Relaxed structures: Pd4CuIn

Films of Pd4CuIn were cut with (010), (100) or (110) faces. Each has the bulk's composition, and bare surfaces. Indices refer to the conventional cell of the ordered crystal (C2/m). The in-plane lattice was held at the bulk's, and all atoms relaxed.

Pd4CuIn (C2/m), relaxed in r2SCAN+rVV10:
{"group": "C2/m", "cell": {"a": 8.842, "b": 3.804, "c": 5.62, "beta": 108.67}, "sites": [["Cu", "2a", 0, 0, 0], ["In", "2c", 0, 0, 0.5], ["Pd", "4i", 0.1606, 0.5, 0.3231], ["Pd", "4i", 0.1674, 0.5, 0.8388]]}

The (010) surface of Pd4CuIn (C2/m), 7.6 Å film, relaxed in r2SCAN:
24
Lattice="5.6522 -0.0302 0 -2.8037 8.4343 0 0 0 18.7235" pbc="T T F"
Pd 1.373 1.378 6.52
Pd 4.249 1.373 6.534
In 1.424 4.202 6.473
Pd -1.401 7.031 6.534
Pd 1.475 7.027 6.52
Cu -1.402 4.217 6.733
Cu 0 0 8.398
In 2.826 -0.015 8.371
Pd -0.013 2.792 8.397
Pd 2.853 2.837 8.413
Pd -0.005 5.567 8.413
Pd 2.862 5.612 8.397
Pd 1.397 1.35 10.311
Pd 4.264 1.395 10.327
Cu -1.402 4.217 10.325
Pd -1.415 7.009 10.327
Pd 1.451 7.054 10.311
In 1.424 4.202 10.353
Cu 0 0 11.99
Pd 0.001 2.814 12.19
Pd 2.877 2.809 12.203
Pd -0.028 5.595 12.203
Pd 2.847 5.59 12.19
In 2.826 -0.015 12.25

The (010) surface of Pd4CuIn (C2/m), 7.6 Å film, relaxed in PBEsol:
24
Lattice="5.5932 -0.0262 0 -2.7688 8.346 0 0 0 18.7235" pbc="T T F"
Pd 1.358 1.355 6.525
Pd 4.204 1.373 6.534
In 1.412 4.16 6.456
Pd -1.38 6.947 6.534
Pd 1.466 6.965 6.525
Cu -1.384 4.173 6.721
Cu 0 0 8.405
In 2.797 -0.013 8.38
Pd -0.011 2.753 8.394
Pd 2.825 2.807 8.41
Pd 0 5.512 8.41
Pd 2.836 5.566 8.394
Pd 1.384 1.339 10.314
Pd 4.22 1.393 10.33
Cu -1.384 4.173 10.318
In 1.412 4.16 10.343
Pd -1.396 6.926 10.33
Pd 1.44 6.98 10.314
Cu 0 0 12.002
Pd 0.004 2.774 12.19
Pd 2.851 2.792 12.198
Pd -0.026 5.528 12.198
Pd 2.82 5.546 12.19
In 2.797 -0.013 12.267

The (100) surface of Pd4CuIn (C2/m), 12.5 Å film, relaxed in r2SCAN:
18
Lattice="3.8161 0 0 0 5.6522 0 0 0 24.1232" pbc="T T F"
Pd 0 0.018 6.527
Pd 0 2.945 6.558
In 1.908 1.474 7.79
Cu 1.908 4.303 7.887
Pd 0 0.029 9.219
Pd 0 2.915 9.253
Pd 1.908 1.517 10.7
Pd 1.908 4.27 10.667
In 0 0.067 12.062
Cu 0 2.893 12.062
Pd 1.908 4.27 13.424
Pd 1.908 1.517 13.456
Pd 0 0.105 14.905
Pd 0 2.872 14.87
Cu 1.908 1.484 16.237
In 1.908 4.313 16.333
Pd 0 0.117 17.596
Pd 0 2.842 17.565

The (100) surface of Pd4CuIn (C2/m), 12.5 Å film, relaxed in PBEsol:
18
Lattice="3.8154 0 0 0 5.5932 0 0 0 24.1232" pbc="T T F"
Pd 0 0.014 6.582
Pd 0 2.914 6.614
In 1.908 1.456 7.828
Cu 1.908 4.255 7.926
Pd 0 0.026 9.252
Pd 0 2.883 9.291
Pd 1.908 1.5 10.707
Pd 1.908 4.223 10.674
In 0 0.067 12.062
Cu 0 2.863 12.062
Pd 1.908 1.503 13.449
Pd 1.908 4.227 13.416
Pd 0 2.844 14.833
Pd 0 0.107 14.871
Cu 1.908 1.471 16.197
In 1.908 4.27 16.295
Pd 0 0.119 17.542
Pd 0 2.812 17.509

The (110) surface of Pd4CuIn (C2/m), 10.4 Å film, relaxed in r2SCAN:
18
Lattice="5.6522 -0.0274 0 -1.4018 4.6287 0 0 0 22.2906" pbc="T T F"
Pd 1.391 0.232 6.594
Pd 4.268 0.279 6.611
In 1.462 2.852 7.545
Cu 4.259 2.935 7.767
Pd -0.014 0.924 8.838
Pd 2.886 0.931 8.852
Pd 0.012 3.433 9.963
Pd 2.875 3.458 9.988
In 1.44 1.406 11.145
Cu 4.266 1.392 11.145
Pd 1.466 4.008 12.328
Pd 4.256 3.956 12.302
Pd -0.006 1.881 13.439
Pd 2.893 1.888 13.453
Cu 2.871 4.478 14.524
In 0.016 4.589 14.746
Pd 4.264 2.506 15.68
Pd 1.488 2.58 15.696

The (110) surface of Pd4CuIn (C2/m), 10.4 Å film, relaxed in PBEsol:
18
Lattice="5.5932 -0.0238 0 -1.3844 4.5884 0 0 0 22.2906" pbc="T T F"
Pd 1.372 0.285 6.604
Pd 4.22 0.36 6.623
In 1.453 2.87 7.547
Cu 4.214 2.944 7.764
Pd -0.012 0.93 8.843
Pd 2.855 0.943 8.86
Pd 0.013 3.419 9.964
Pd 2.847 3.451 9.993
In 1.426 1.395 11.145
Cu 4.222 1.383 11.145
Pd 4.213 3.904 12.298
Pd 1.454 3.959 12.327
Pd -0.003 1.847 13.431
Pd 2.864 1.859 13.448
Cu 2.846 4.41 14.527
In 0.014 4.508 14.744
Pd 4.224 2.406 15.668
Pd 1.479 2.505 15.687

The (110) surface of Pd4CuIn (C2/m), 10.4 Å film, relaxed in r2SCAN+rVV10:
18
Lattice="5.6215 -0.0265 0 -1.3935 4.6074 0 0 0 22.2906" pbc="T T F"
Pd 1.383 0.252 6.599
Pd 4.244 0.311 6.617
In 1.457 2.855 7.555
Cu 4.236 2.933 7.77
Pd -0.012 0.923 8.845
Pd 2.87 0.932 8.861
Pd 0.012 3.421 9.966
Pd 2.86 3.447 9.993
In 1.432 1.4 11.145
Cu 4.243 1.387 11.145
Pd 4.233 3.933 12.298
Pd 1.459 3.986 12.325
Pd -0.005 1.868 13.43
Pd 2.876 1.876 13.446
Cu 2.856 4.447 14.521
In 0.014 4.552 14.736
Pd 1.481 2.547 15.692
Pd 4.242 2.463 15.673
